Computed properties of MgHfSe3 (R-3)

MgHfSe3 was modelled from MgGeO3 (R-3) by replacing O by Se, then replacing Ge by Si, then replacing Si by Hf.

We optimised the atoms and lattice with plane-wave r2SCAN in our DFT code, keeping the symmetry. We then ran the hybrid HSE06 (VASP) on the result. For comparison we relaxed it with PBEsol (VASP) and PBEsol+SOC (our DFT code).

Computing times, on virtual CPUs of a shared AMD EPYC server
Method | k-points | One run
r2SCAN (our DFT code) | 5×5×5 | 66 s on 1 CPU
PBEsol (VASP) | 5×5×5 | not given
PBEsol+SOC (our DFT code) | 5×5×5 | 80 s on 2 CPUs
GLLB-SC (GPAW) | 5×5×5 | not given
MS-PBEl (VASP) | 5×5×5 | not given
HSE06 (VASP) | 3×3×3 | not given
N12-SX (VASP) | 3×3×3 | not given
One run is the wall time to compute the 10-atom cell from scratch, at fixed geometry with those k-points, plus any analysis of its bands, orbitals and charges, which differs between methods.

A static permittivity above about 25 can be sensitive to the pseudopotential for Hf. Programs then differ by 10 to 40%, and two that agree can share an error.

Property | Method and value
Band gap (eV) | r2SCAN gives 1.64, HSE06 gives 2.04, PBEsol gives 1.14, PBEsol+SOC gives 1.02
Formation energy (eV/atom) | r2SCAN gives −1.461, PBEsol gives −1.242, PBEsol+SOC gives −1.233
Volume per atom (Å³) | r2SCAN gives 23.96, PBEsol gives 23.36, PBEsol+SOC gives 23.39
Mean static permittivity | r2SCAN gives 23.1, PBEsol gives 25.8
Bulk modulus (GPa) | PBEsol gives 65
Harmonic-mean electron mass (m_e) | r2SCAN gives 0.926, PBEsol gives 0.782, PBEsol+SOC gives 0.790
Harmonic-mean hole mass (m_e) | r2SCAN gives 0.42, PBEsol gives 0.35, PBEsol+SOC gives 0.33

In r2SCAN the gap is indirect; the valence edge is mainly Se p; the conduction edge is mainly Hf d.

At 0 K, r2SCAN finds no imaginary vibration at the zone centre.

{"space_group": "R-3 (No. 148, hexagonal axes)", "abc_angstrom": [6.712, 6.712, 18.424], "angles": [90, 90, 120], "sites": [["Se", "18f", 0.0135, 0.3217, 0.25], ["Mg", "6c", 0, 0, 0.1507], ["Hf", "6c", 0, 0, 0.3398]]}

Hf has 6 Se at 2.65 to 2.69 Å; Mg has 6 Se at 2.67 to 2.80 Å.